Relaxed structures: Pt8Ge3Si5

Biaxial strain was applied to Pt8Ge3Si5 in the (001) plane. Positive strain is tensile. Indices refer to the conventional cell of the ordered crystal (Pm). The atoms and the rest of the lattice relaxed, so that the only stress is the imposed one.

Pt8Ge3Si5 (Pm), relaxed in PBEsol (GPAW):
{"group": "Pm", "cell": {"a": 5.664, "b": 3.625, "c": 12.016, "beta": 90.07}, "sites": [["Ge", "1a", 0.6827, 0, 0.4576], ["Ge", "1b", 0.8174, 0.5, 0.7072], ["Ge", "1b", 0.8189, 0.5, 0.2069], ["Pt", "1a", 0.003, 0, 0.0916], ["Pt", "1a", 0.0112, 0, 0.5949], ["Pt", "1a", 0.4902, 0, 0.1506], ["Pt", "1a", 0.4915, 0, 0.6566], ["Pt", "1b", 0.0048, 0.5, 0.9045], ["Pt", "1b", 0.0104, 0.5, 0.4036], ["Pt", "1b", 0.4903, 0.5, 0.3443], ["Pt", "1b", 0.4991, 0.5, 0.852], ["Si", "1a", 0.1806, 0, 0.794], ["Si", "1a", 0.1828, 0, 0.2917], ["Si", "1a", 0.681, 0, 0.9591], ["Si", "1b", 0.318, 0.5, 0.5439], ["Si", "1b", 0.3181, 0.5, 0.0416]]}

Pt8Ge3Si5 (Pm), -0.5% biaxial strain in the (001) plane, relaxed in PBEsol (GPAW):
{"group": "Pm", "cell": {"a": 5.636, "b": 3.607, "c": 12.079, "beta": 90.05}, "sites": [["Ge", "1a", 0.682, 0, 0.4581], ["Ge", "1b", 0.8179, 0.5, 0.7078], ["Ge", "1b", 0.8198, 0.5, 0.2074], ["Pt", "1a", 0.0034, 0, 0.0915], ["Pt", "1a", 0.0111, 0, 0.5948], ["Pt", "1a", 0.491, 0, 0.1505], ["Pt", "1a", 0.492, 0, 0.6566], ["Pt", "1b", 0.0039, 0.5, 0.9047], ["Pt", "1b", 0.0098, 0.5, 0.4036], ["Pt", "1b", 0.4903, 0.5, 0.344], ["Pt", "1b", 0.4984, 0.5, 0.8519], ["Si", "1a", 0.1807, 0, 0.7936], ["Si", "1a", 0.1832, 0, 0.2913], ["Si", "1a", 0.6808, 0, 0.9595], ["Si", "1b", 0.3178, 0.5, 0.5435], ["Si", "1b", 0.3182, 0.5, 0.0412]]}

Pt8Ge3Si5 (Pm), +0.5% biaxial strain in the (001) plane, relaxed in PBEsol (GPAW):
{"group": "Pm", "cell": {"a": 5.692, "b": 3.643, "c": 11.954, "beta": 90.09}, "sites": [["Ge", "1a", 0.6834, 0, 0.457], ["Ge", "1b", 0.817, 0.5, 0.7065], ["Ge", "1b", 0.818, 0.5, 0.2064], ["Pt", "1a", 0.0026, 0, 0.0917], ["Pt", "1a", 0.0114, 0, 0.595], ["Pt", "1a", 0.4894, 0, 0.1507], ["Pt", "1a", 0.491, 0, 0.6566], ["Pt", "1b", 0.0058, 0.5, 0.9044], ["Pt", "1b", 0.0111, 0.5, 0.4035], ["Pt", "1b", 0.4903, 0.5, 0.3446], ["Pt", "1b", 0.4999, 0.5, 0.8521], ["Si", "1a", 0.1804, 0, 0.7943], ["Si", "1a", 0.1823, 0, 0.2921], ["Si", "1a", 0.6811, 0, 0.9587], ["Si", "1b", 0.318, 0.5, 0.0421], ["Si", "1b", 0.3184, 0.5, 0.5443]]}

Pt8Ge3Si5 (Pm), +1% biaxial strain in the (001) plane, relaxed in PBEsol (GPAW):
{"group": "Pm", "cell": {"a": 5.72, "b": 3.661, "c": 11.892, "beta": 90.1}, "sites": [["Ge", "1a", 0.684, 0, 0.4565], ["Ge", "1b", 0.8166, 0.5, 0.7059], ["Ge", "1b", 0.8172, 0.5, 0.2059], ["Pt", "1a", 0.0022, 0, 0.0918], ["Pt", "1a", 0.0115, 0, 0.595], ["Pt", "1a", 0.4885, 0, 0.1508], ["Pt", "1a", 0.4904, 0, 0.6566], ["Pt", "1b", 0.0069, 0.5, 0.9042], ["Pt", "1b", 0.0119, 0.5, 0.4034], ["Pt", "1b", 0.4903, 0.5, 0.3449], ["Pt", "1b", 0.5007, 0.5, 0.8523], ["Si", "1a", 0.1801, 0, 0.7946], ["Si", "1a", 0.1819, 0, 0.2924], ["Si", "1a", 0.6812, 0, 0.9584], ["Si", "1b", 0.318, 0.5, 0.0425], ["Si", "1b", 0.3187, 0.5, 0.5447]]}

Pt8Ge3Si5 (Pm), +1% biaxial strain in the (001) plane, other dimensions held, relaxed in PBEsol (GPAW):
{"group": "Pm", "cell": {"a": 5.72, "b": 3.661, "c": 12.016, "beta": 90.07}, "sites": [["Ge", "1a", 0.6843, 0, 0.457], ["Ge", "1b", 0.816, 0.5, 0.7065], ["Ge", "1b", 0.8173, 0.5, 0.2064], ["Pt", "1a", 0.001, 0, 0.0917], ["Pt", "1a", 0.01, 0, 0.5952], ["Pt", "1a", 0.4874, 0, 0.1503], ["Pt", "1a", 0.4891, 0, 0.6564], ["Pt", "1b", 0.0079, 0.5, 0.904], ["Pt", "1b", 0.0131, 0.5, 0.4031], ["Pt", "1b", 0.4918, 0.5, 0.3449], ["Pt", "1b", 0.5017, 0.5, 0.8527], ["Si", "1a", 0.1809, 0, 0.7943], ["Si", "1a", 0.1834, 0, 0.2922], ["Si", "1a", 0.6817, 0, 0.9589], ["Si", "1b", 0.3172, 0.5, 0.0421], ["Si", "1b", 0.3172, 0.5, 0.5444]]}
